Relaxed structures: Mg3Cd3Zn2S8

Hydrostatic pressure was applied to Mg3Cd3Zn2S8. The atoms and the lattice relaxed at each pressure.

Mg3Cd3Zn2S8 (C2/m), unstable to distortion according to a learned potential, relaxed in vdW-DF-cx (SIESTA):
{"group": "C2/m", "cell": {"a": 24.541, "b": 3.721, "c": 6.427, "beta": 95.09}, "sites": [["Cd", "2b", 0, 0.5, 0], ["Cd", "4i", 0.1274, 0, 0.8757], ["Mg", "2c", 0, 0, 0.5], ["Mg", "4i", 0.1283, 0.5, 0.3761], ["S", "4i", 0.0626, 0.5, 0.6789], ["S", "4i", 0.0653, 0, 0.1975], ["S", "4i", 0.1923, 0, 0.5597], ["S", "4i", 0.1936, 0.5, 0.0683], ["Zn", "4i", 0.2493, 0.5, 0.7499]]}

Mg3Cd3Zn2S8 (C2/m), at 1.5 GPa, relaxed in PBE (VASP):
{"group": "C2/m", "cell": {"a": 24.489, "b": 3.722, "c": 6.46, "beta": 95.06}, "sites": [["Cd", "2b", 0, 0.5, 0], ["Cd", "4i", 0.1269, 0, 0.8768], ["Mg", "2c", 0, 0, 0.5], ["Mg", "4i", 0.1282, 0.5, 0.3772], ["S", "4i", 0.0619, 0.5, 0.675], ["S", "4i", 0.0657, 0, 0.2019], ["S", "4i", 0.1911, 0, 0.5606], ["S", "4i", 0.1933, 0.5, 0.0749], ["Zn", "4i", 0.2493, 0.5, 0.7494]]}

Mg3Cd3Zn2S8 (C2/m), at 1.5 GPa, relaxed in vdW-DF-cx (SIESTA):
{"group": "C2/m", "cell": {"a": 24.385, "b": 3.702, "c": 6.392, "beta": 95.08}, "sites": [["Cd", "2b", 0, 0.5, 0], ["Cd", "4i", 0.1274, 0, 0.8753], ["Mg", "2c", 0, 0, 0.5], ["Mg", "4i", 0.1284, 0.5, 0.3756], ["S", "4i", 0.0626, 0.5, 0.6783], ["S", "4i", 0.0653, 0, 0.1978], ["S", "4i", 0.1923, 0, 0.5589], ["S", "4i", 0.1936, 0.5, 0.0678], ["Zn", "4i", 0.2495, 0.5, 0.7496]]}

Mg3Cd3Zn2S8 (C2/m), at 3 GPa, relaxed in PBE (VASP):
{"group": "C2/m", "cell": {"a": 24.347, "b": 3.701, "c": 6.419, "beta": 95.04}, "sites": [["Cd", "2b", 0, 0.5, 0], ["Cd", "4i", 0.1269, 0, 0.8765], ["Mg", "2c", 0, 0, 0.5], ["Mg", "4i", 0.1282, 0.5, 0.3769], ["S", "4i", 0.0619, 0.5, 0.6746], ["S", "4i", 0.0656, 0, 0.2022], ["S", "4i", 0.1912, 0, 0.5592], ["S", "4i", 0.1933, 0.5, 0.0737], ["Zn", "4i", 0.2491, 0.5, 0.7493]]}

Mg3Cd3Zn2S8 (C2/m), at 3 GPa, relaxed in vdW-DF-cx (SIESTA):
{"group": "C2/m", "cell": {"a": 24.265, "b": 3.681, "c": 6.354, "beta": 95.1}, "sites": [["Cd", "2b", 0, 0.5, 0], ["Cd", "4i", 0.1273, 0, 0.8757], ["Mg", "2c", 0, 0, 0.5], ["Mg", "4i", 0.1285, 0.5, 0.3759], ["S", "4i", 0.0626, 0.5, 0.6778], ["S", "4i", 0.0653, 0, 0.1984], ["S", "4i", 0.1922, 0, 0.5591], ["S", "4i", 0.1936, 0.5, 0.0681], ["Zn", "4i", 0.2494, 0.5, 0.7496]]}

Mg3Cd3Zn2S8 (C2/m), at 4.5 GPa, relaxed in PBE (VASP):
{"group": "C2/m", "cell": {"a": 24.217, "b": 3.682, "c": 6.383, "beta": 95.03}, "sites": [["Cd", "2b", 0, 0.5, 0], ["Cd", "4i", 0.1268, 0, 0.8764], ["Mg", "2c", 0, 0, 0.5], ["Mg", "4i", 0.1283, 0.5, 0.3767], ["S", "4i", 0.062, 0.5, 0.6742], ["S", "4i", 0.0656, 0, 0.2025], ["S", "4i", 0.1912, 0, 0.5584], ["S", "4i", 0.1933, 0.5, 0.0733], ["Zn", "4i", 0.2489, 0.5, 0.7491]]}

Mg3Cd3Zn2S8 (C2/m), at 4.5 GPa, relaxed in vdW-DF-cx (SIESTA):
{"group": "C2/m", "cell": {"a": 24.153, "b": 3.66, "c": 6.321, "beta": 95.12}, "sites": [["Cd", "2b", 0, 0.5, 0], ["Cd", "4i", 0.1272, 0, 0.8759], ["Mg", "2c", 0, 0, 0.5], ["Mg", "4i", 0.1285, 0.5, 0.3761], ["S", "4i", 0.0626, 0.5, 0.6774], ["S", "4i", 0.0653, 0, 0.1989], ["S", "4i", 0.1922, 0, 0.559], ["S", "4i", 0.1936, 0.5, 0.0688], ["Zn", "4i", 0.2491, 0.5, 0.7496]]}

Mg3Cd3Zn2S8 (C2/m), at 6 GPa, relaxed in PBE (VASP):
{"group": "C2/m", "cell": {"a": 24.096, "b": 3.663, "c": 6.351, "beta": 95.03}, "sites": [["Cd", "2b", 0, 0.5, 0], ["Cd", "4i", 0.1268, 0, 0.8764], ["Mg", "2c", 0, 0, 0.5], ["Mg", "4i", 0.1283, 0.5, 0.3765], ["S", "4i", 0.062, 0.5, 0.6738], ["S", "4i", 0.0656, 0, 0.2028], ["S", "4i", 0.1912, 0, 0.5579], ["S", "4i", 0.1933, 0.5, 0.0732], ["Zn", "4i", 0.2488, 0.5, 0.7491]]}

Mg3Cd3Zn2S8 (C2/m), at 6 GPa, relaxed in vdW-DF-cx (SIESTA):
{"group": "C2/m", "cell": {"a": 24.031, "b": 3.644, "c": 6.297, "beta": 95.08}, "sites": [["Cd", "2b", 0, 0.5, 0], ["Cd", "4i", 0.1272, 0, 0.8757], ["Mg", "2c", 0, 0, 0.5], ["Mg", "4i", 0.1284, 0.5, 0.3758], ["S", "4i", 0.0626, 0.5, 0.6769], ["S", "4i", 0.0653, 0, 0.1991], ["S", "4i", 0.1921, 0, 0.5586], ["S", "4i", 0.1936, 0.5, 0.0692], ["Zn", "4i", 0.2488, 0.5, 0.7495]]}
